Relaxed structures: Ge3C

Films of Ge3C with (11-20) faces were cut to different thicknesses. Each has the bulk's composition, and bare surfaces. The in-plane lattice was held at the bulk's, and all atoms relaxed.

The (11-20) surface of Ge3C (R3m), 3.7 Å film, relaxed in PBE (GPAW):
8
Lattice="6.5021 -0.0001 0 -2.0651 6.0016 0 0 0 14.8322" pbc="T T F"
Ge 3.07 0.149 5.886
C 5.259 3.11 7.053
Ge -0.863 5.004 7.219
Ge 3.55 2.239 7.251
Ge 0.169 2.003 7.613
Ge 2.518 5.24 7.581
C 6.291 0.109 7.779
Ge 2.038 3.15 8.947

The (11-20) surface of Ge3C (R3m), 5.5 Å film, relaxed in PBE (GPAW):
12
Lattice="6.5021 -0.0001 0 -2.0651 6.0016 0 0 0 16.6644" pbc="T T F"
Ge 1.269 5.731 5.907
Ge 3.582 2.199 6.567
C 5.236 3.113 6.902
Ge -0.961 5.086 6.995
C 6.396 0.138 8.332
Ge -0.172 2.228 8.332
Ge 2.102 3.187 8.332
Ge 2.34 5.698 8.332
Ge -0.961 5.086 9.669
C 5.236 3.113 9.763
Ge 3.582 2.199 10.097
Ge 1.269 5.731 10.757

The (11-20) surface of Ge3C (R3m), 7.3 Å film, relaxed in PBE (GPAW):
16
Lattice="6.5021 -0.0001 0 -2.0651 6.0016 0 0 0 18.4966" pbc="T T F"
Ge 1.28 5.766 5.791
Ge 3.629 2.125 6.68
C 5.267 3.113 6.991
Ge -0.974 5.063 7.007
Ge 2.395 5.54 8.12
C 6.41 0.079 8.305
Ge 2.135 3.109 8.337
Ge -0.175 2.211 8.388
Ge -1.208 5.212 10.109
Ge 3.168 0.109 10.16
C 5.377 3.08 10.191
Ge 3.427 2.539 10.377
C 6.299 0.112 11.506
Ge 0.058 2.062 11.49
Ge 2.596 5.126 11.816
Ge 2.313 2.765 12.706
